Relaxed structures: In4TeSe2S

One point defect at a time was put into In4TeSe2S: In vacancy (site 2 of 4); In vacancy (site 3 of 4); Se vacancy (site 2 of 2). The perfect cell has 32 atoms. Its lattice was held, and the atoms relaxed.

In4TeSe2S (P3m1), relaxed in PBE+D3(BJ) (VASP):
{"group": "P3m1", "cell": {"a": 4.07, "c": 16.809}, "sites": [["In", "1a", 0, 0, 0.6661], ["In", "1a", 0, 0, 0.8324], ["In", "1c", "2/3", "1/3", 0.1616], ["In", "1c", "2/3", "1/3", 0.3268], ["S", "1c", "2/3", "1/3", 0.6021], ["Se", "1a", 0, 0, 0.0861], ["Se", "1c", "2/3", "1/3", 0.9073], ["Te", "1a", 0, 0, 0.4176]]}

A neutral In vacancy (site 2 of 4) in In4TeSe2S (P3m1), 32-atom cell, spin-polarized, relaxed in PBE+D3(BJ) (VASP):
{"group": "P3m1", "cell": {"a": 8.14, "c": 16.809}, "sites": [["In", "1a", 0, 0, 0.9099], ["In", "1b", "1/3", "2/3", 0.1647], ["In", "1b", "1/3", "2/3", 0.3301], ["In", "3d", 0.0125, 0.5063, 0.8164], ["In", "3d", 0.3263, 0.1631, 0.33], ["In", "3d", 0.3391, 0.1695, 0.1633], ["In", "3d", 0.5083, 0.0167, 0.6471], ["S", "1b", "1/3", "2/3", 0.5995], ["S", "3d", 0.3171, 0.1586, 0.6041], ["Se", "1a", 0, 0, 0.0874], ["Se", "1b", "1/3", "2/3", 0.9021], ["Se", "3d", 0.0017, 0.5009, 0.0869], ["Se", "3d", 0.3645, 0.1822, 0.9051], ["Te", "1a", 0, 0, 0.4256], ["Te", "3d", 0.5011, 0.0021, 0.4188]]}

A neutral In vacancy (site 3 of 4) in In4TeSe2S (P3m1), 32-atom cell, spin-polarized, relaxed in PBE+D3(BJ) (VASP):
{"group": "P3m1", "cell": {"a": 8.14, "c": 16.809}, "sites": [["In", "1a", 0, 0, 0.7346], ["In", "1b", "1/3", "2/3", 0.1605], ["In", "1b", "1/3", "2/3", 0.3277], ["In", "3d", 0.0045, 0.5022, 0.6638], ["In", "3d", 0.0046, 0.5023, 0.8306], ["In", "3d", 0.3284, 0.1642, 0.3269], ["In", "3d", 0.3303, 0.1652, 0.1602], ["S", "1b", "1/3", "2/3", 0.5949], ["S", "3d", 0.303, 0.1515, 0.6224], ["Se", "1a", 0, 0, 0.0821], ["Se", "1b", "1/3", "2/3", 0.9092], ["Se", "3d", 0.2863, 0.1431, 0.8711], ["Se", "3d", 0.5005, 0.001, 0.0852], ["Te", "1a", 0, 0, 0.4227], ["Te", "3d", 0.5011, 0.0022, 0.4185]]}

A neutral Se vacancy (site 2 of 2) in In4TeSe2S (P3m1), 32-atom cell, relaxed in PBE+D3(BJ) (VASP):
{"group": "P3m1", "cell": {"a": 8.14, "c": 16.809}, "sites": [["In", "1a", 0, 0, 0.1613], ["In", "1a", 0, 0, 0.3266], ["In", "1c", "2/3", "1/3", 0.6709], ["In", "1c", "2/3", "1/3", 0.8367], ["In", "3d", 0.0005, 0.5002, 0.1582], ["In", "3d", 0.0005, 0.5003, 0.3241], ["In", "3d", 0.1492, 0.2985, 0.8378], ["In", "3d", 0.1633, 0.3266, 0.668], ["S", "1a", 0, 0, 0.5981], ["S", "3d", 0.5001, 0.0002, 0.6066], ["Se", "1c", "2/3", "1/3", 0.0836], ["Se", "3d", 0.0045, 0.5023, 0.9064], ["Se", "3d", 0.165, 0.33, 0.0829], ["Te", "1c", "2/3", "1/3", 0.4152], ["Te", "3d", 0.1675, 0.335, 0.416]]}
